Relaxed structures: HfSb2

In HfSb2, every Hf atom was replaced by Sc or Zr. Each began in the structure of HfSb2, and the atoms and the lattice relaxed within its symmetry.

HfSb2 (I4/mcm), relaxed in LAK (VASP):
{"group": "I4/mcm", "cell": {"a": 6.907, "c": 6.254}, "sites": [["Hf", "4a", 0, 0, 0.25], ["Sb", "8h", 0.1478, 0.3522, 0.5]]}

HfSb2 (I4/mcm), relaxed in MS-B86bl (VASP):
{"group": "I4/mcm", "cell": {"a": 6.809, "c": 6.048}, "sites": [["Hf", "4a", 0, 0, 0.25], ["Sb", "8h", 0.1486, 0.3514, 0.5]]}

HfSb2 (I4/mcm), relaxed in HSEsol (our DFT code):
{"group": "I4/mcm", "cell": {"a": 6.733, "c": 6.08}, "sites": [["Hf", "4a", 0, 0, 0.25], ["Sb", "8h", 0.1473, 0.3527, 0.5]]}

HfSb2 (I4/mcm), relaxed in vdW-DF-C09 (SIESTA):
{"group": "I4/mcm", "cell": {"a": 6.823, "c": 6.104}, "sites": [["Hf", "4a", 0, 0, 0.25], ["Sb", "8h", 0.1488, 0.3512, 0.5]]}

ScSb2 (I4/mcm), unstable to distortion according to a learned potential, relaxed in PBEsol (our DFT code):
{"group": "I4/mcm", "cell": {"a": 6.751, "c": 6.294}, "sites": [["Sb", "8h", 0.1492, 0.3508, 0.5], ["Sc", "4a", 0, 0, 0.25]]}

ScSb2 (I4/mcm), unstable to distortion according to a learned potential, relaxed in MS-B86bl (VASP):
{"group": "I4/mcm", "cell": {"a": 6.81, "c": 6.418}, "sites": [["Sb", "8h", 0.1479, 0.3521, 0.5], ["Sc", "4a", 0, 0, 0.25]]}

ScSb2 (I4/mcm), unstable to distortion according to a learned potential, relaxed in HSEsol (our DFT code):
{"group": "I4/mcm", "cell": {"a": 6.719, "c": 6.349}, "sites": [["Sb", "8h", 0.1471, 0.3529, 0.5], ["Sc", "4a", 0, 0, 0.25]]}

ScSb2 (I4/mcm), unstable to distortion according to a learned potential, relaxed in vdW-DF-C09 (SIESTA):
{"group": "I4/mcm", "cell": {"a": 6.814, "c": 6.344}, "sites": [["Sb", "8h", 0.1501, 0.3499, 0.5], ["Sc", "4a", 0, 0, 0.25]]}

ZrSb2 (I4/mcm), relaxed in r2SCAN (our DFT code):
{"group": "I4/mcm", "cell": {"a": 6.834, "c": 6.278}, "sites": [["Sb", "8h", 0.1472, 0.3528, 0.5], ["Zr", "4a", 0, 0, 0.25]]}

ZrSb2 (I4/mcm), relaxed in PBEsol (our DFT code):
{"group": "I4/mcm", "cell": {"a": 6.783, "c": 6.134}, "sites": [["Sb", "8h", 0.1484, 0.3516, 0.5], ["Zr", "4a", 0, 0, 0.25]]}

ZrSb2 (I4/mcm), relaxed in LAK (VASP):
{"group": "I4/mcm", "cell": {"a": 6.939, "c": 6.371}, "sites": [["Sb", "8h", 0.1473, 0.3527, 0.5], ["Zr", "4a", 0, 0, 0.25]]}

ZrSb2 (I4/mcm), relaxed in MS-B86bl (VASP):
{"group": "I4/mcm", "cell": {"a": 6.833, "c": 6.159}, "sites": [["Sb", "8h", 0.1481, 0.3519, 0.5], ["Zr", "4a", 0, 0, 0.25]]}

ZrSb2 (I4/mcm), relaxed in HSE06 (our DFT code):
{"group": "I4/mcm", "cell": {"a": 6.803, "c": 6.198}, "sites": [["Sb", "8h", 0.147, 0.353, 0.5], ["Zr", "4a", 0, 0, 0.25]]}

ZrSb2 (I4/mcm), relaxed in HSEsol (our DFT code):
{"group": "I4/mcm", "cell": {"a": 6.753, "c": 6.136}, "sites": [["Sb", "8h", 0.1472, 0.3528, 0.5], ["Zr", "4a", 0, 0, 0.25]]}

ZrSb2 (I4/mcm), relaxed in vdW-DF-C09 (SIESTA):
{"group": "I4/mcm", "cell": {"a": 6.85, "c": 6.183}, "sites": [["Sb", "8h", 0.1487, 0.3513, 0.5], ["Zr", "4a", 0, 0, 0.25]]}
